Relaxed structures: In

The outermost plane of In on both faces of a (001) film of In was replaced by Mg, Sc or Au. The film has 6 atoms in its cell. They relaxed, at the in-plane lattice that an earlier step gave it.

A (001) film of In, about 12 Å thick, relaxed in PBE (GPAW):
6
Lattice="3.8096 0 0 0 3.8096 0 0 0 22.5473" pbc="T T F"
In 1.905 1.905 6.677
In 0 0 8.505
In 1.905 1.905 10.359
In 0 0 12.188
In 1.905 1.905 14.042
In 0 0 15.87

A (001) film of In, about 12 Å thick, with Mg for the outermost In, relaxed in PBE (GPAW):
6
Lattice="3.8096 0 0 0 3.8096 0 0 0 22.2836" pbc="T T F"
Mg 1.905 1.905 6.88
In 0 0 8.262
In 1.905 1.905 10.238
In 0 0 12.046
In 1.905 1.905 14.022
Mg 0 0 15.404

A (001) film of In, about 12 Å thick, with Sc for the outermost In, relaxed in PBE (GPAW):
6
Lattice="3.8096 0 0 0 3.8096 0 0 0 22.2836" pbc="T T F"
Sc 1.905 1.905 7.073
In 0 0 8.337
In 1.905 1.905 10.184
In 0 0 12.1
In 1.905 1.905 13.946
Sc 0 0 15.211

A (001) film of In, about 12 Å thick, with Au for the outermost In, relaxed in PBE (GPAW):
6
Lattice="3.8096 0 0 0 3.8096 0 0 0 22.2836" pbc="T T F"
In 0 0 7.007
Au 1.905 1.905 7.608
In 1.905 1.905 10.345
In 0 0 11.939
Au 0 0 14.676
In 1.905 1.905 15.277
